Relaxed structures: PtCuAl6

One point defect at a time was put into PtCuAl6: Cu-on-Al antisite (site 1 of 3); Cu vacancy; Al-on-Pt antisite. The perfect cell has 32 atoms. Its lattice was held, and the atoms relaxed.

PtCuAl6 (P4/mmm), relaxed in PBEsol (GPAW):
{"group": "P4/mmm", "cell": {"a": 3.967, "c": 7.672}, "sites": [["Al", "1b", 0, 0, 0.5], ["Al", "1d", 0.5, 0.5, 0.5], ["Al", "4i", 0, 0.5, 0.226], ["Cu", "1c", 0.5, 0.5, 0], ["Pt", "1a", 0, 0, 0]]}

A neutral Cu-on-Al antisite (site 1 of 3) in PtCuAl6 (P4/mmm), 32-atom cell, relaxed in r2SCAN (VASP):
{"group": "I4/mmm", "cell": {"a": 7.902, "c": 15.293}, "sites": [["Al", "2b", 0, 0, 0.5], ["Al", "4c", 0, 0.5, 0], ["Al", "8h", 0.2444, 0.2444, 0], ["Al", "16n", 0, 0.2479, 0.1357], ["Al", "16n", 0, 0.2521, 0.3651], ["Cu", "2a", 0, 0, 0], ["Cu", "8f", 0.25, 0.25, 0.25], ["Pt", "4d", 0, 0.5, 0.25], ["Pt", "4e", 0, 0, 0.2519]]}

A neutral Cu-on-Al antisite (site 1 of 3) in PtCuAl6 (P4/mmm), 32-atom cell, relaxed in PBEsol (GPAW):
{"group": "I4/mmm", "cell": {"a": 7.934, "c": 15.345}, "sites": [["Al", "2b", 0, 0, 0.5], ["Al", "4c", 0, 0.5, 0], ["Al", "8h", 0.2434, 0.2434, 0], ["Al", "16n", 0, 0.2476, 0.1366], ["Al", "16n", 0, 0.2521, 0.3643], ["Cu", "2a", 0, 0, 0], ["Cu", "8f", 0.25, 0.25, 0.25], ["Pt", "4d", 0, 0.5, 0.25], ["Pt", "4e", 0, 0, 0.2522]]}

A neutral Cu vacancy in PtCuAl6 (P4/mmm), 32-atom cell, relaxed in r2SCAN (VASP):
{"group": "I4/mmm", "cell": {"a": 7.902, "c": 15.293}, "sites": [["Al", "4d", 0, 0.5, 0.25], ["Al", "4e", 0, 0, 0.2569], ["Al", "8f", 0.25, 0.25, 0.25], ["Al", "16n", 0, 0.2479, 0.3912], ["Al", "16n", 0, 0.2499, 0.1161], ["Cu", "2a", 0, 0, 0], ["Cu", "4c", 0, 0.5, 0], ["Pt", "8h", 0.2464, 0.2464, 0]]}

A neutral Cu vacancy in PtCuAl6 (P4/mmm), 32-atom cell, relaxed in PBEsol (GPAW):
{"group": "I4/mmm", "cell": {"a": 7.934, "c": 15.345}, "sites": [["Al", "4d", 0, 0.5, 0.25], ["Al", "4e", 0, 0, 0.2423], ["Al", "8f", 0.25, 0.25, 0.25], ["Al", "16n", 0, 0.2467, 0.1072], ["Al", "16n", 0, 0.2505, 0.3843], ["Cu", "2b", 0, 0, 0.5], ["Cu", "4c", 0, 0.5, 0], ["Pt", "8h", 0.245, 0.245, 0.5]]}

A neutral Al-on-Pt antisite in PtCuAl6 (P4/mmm), 32-atom cell, relaxed in r2SCAN (VASP):
{"group": "I4/mmm", "cell": {"a": 7.902, "c": 15.293}, "sites": [["Al", "2a", 0, 0, 0], ["Al", "4d", 0, 0.5, 0.25], ["Al", "4e", 0, 0, 0.2486], ["Al", "8f", 0.25, 0.25, 0.25], ["Al", "16n", 0, 0.2484, 0.3869], ["Al", "16n", 0, 0.2544, 0.117], ["Cu", "8h", 0.2418, 0.2418, 0], ["Pt", "2b", 0, 0, 0.5], ["Pt", "4c", 0, 0.5, 0]]}

A neutral Al-on-Pt antisite in PtCuAl6 (P4/mmm), 32-atom cell, relaxed in PBEsol (GPAW):
{"group": "I4/mmm", "cell": {"a": 7.934, "c": 15.345}, "sites": [["Al", "2a", 0, 0, 0], ["Al", "4d", 0, 0.5, 0.25], ["Al", "4e", 0, 0, 0.2487], ["Al", "8f", 0.25, 0.25, 0.25], ["Al", "16n", 0, 0.2484, 0.3878], ["Al", "16n", 0, 0.2548, 0.1166], ["Cu", "8h", 0.2421, 0.2421, 0], ["Pt", "2b", 0, 0, 0.5], ["Pt", "4c", 0, 0.5, 0]]}
